Relaxed structures: Ca2BiTaO6

Hydrostatic pressure was applied to Ca2BiTaO6. The atoms and the lattice relaxed at each pressure.

Ca2BiTaO6 (I4/m), unstable to distortion according to a learned potential, relaxed in PBE (Quantum ESPRESSO):
{"group": "I4/m", "cell": {"a": 5.834, "c": 8.475}, "sites": [["Bi", "2b", 0, 0, 0.5], ["Ca", "4d", 0, 0.5, 0.25], ["O", "4e", 0, 0, 0.2332], ["O", "8h", 0.1413, 0.686, 0], ["Ta", "2a", 0, 0, 0]]}

Ca2BiTaO6 (I4/m), at 2.5 GPa, relaxed in PBE (Quantum ESPRESSO):
{"group": "I4/m", "cell": {"a": 5.789, "c": 8.445}, "sites": [["Bi", "2b", 0, 0, 0.5], ["Ca", "4d", 0, 0.5, 0.25], ["O", "4e", 0, 0, 0.2335], ["O", "8h", 0.1405, 0.6843, 0], ["Ta", "2a", 0, 0, 0]]}

Ca2BiTaO6 (I4/m), at 5 GPa, relaxed in PBE (Quantum ESPRESSO):
{"group": "I4/m", "cell": {"a": 5.748, "c": 8.416}, "sites": [["Bi", "2b", 0, 0, 0.5], ["Ca", "4d", 0, 0.5, 0.25], ["O", "4e", 0, 0, 0.2338], ["O", "8h", 0.1397, 0.6827, 0], ["Ta", "2a", 0, 0, 0]]}

Ca2BiTaO6 (I4/m), at 10 GPa, relaxed in PBE (Quantum ESPRESSO):
{"group": "I4/m", "cell": {"a": 5.676, "c": 8.363}, "sites": [["Bi", "2b", 0, 0, 0.5], ["Ca", "4d", 0, 0.5, 0.25], ["O", "4e", 0, 0, 0.2342], ["O", "8h", 0.1383, 0.68, 0], ["Ta", "2a", 0, 0, 0]]}
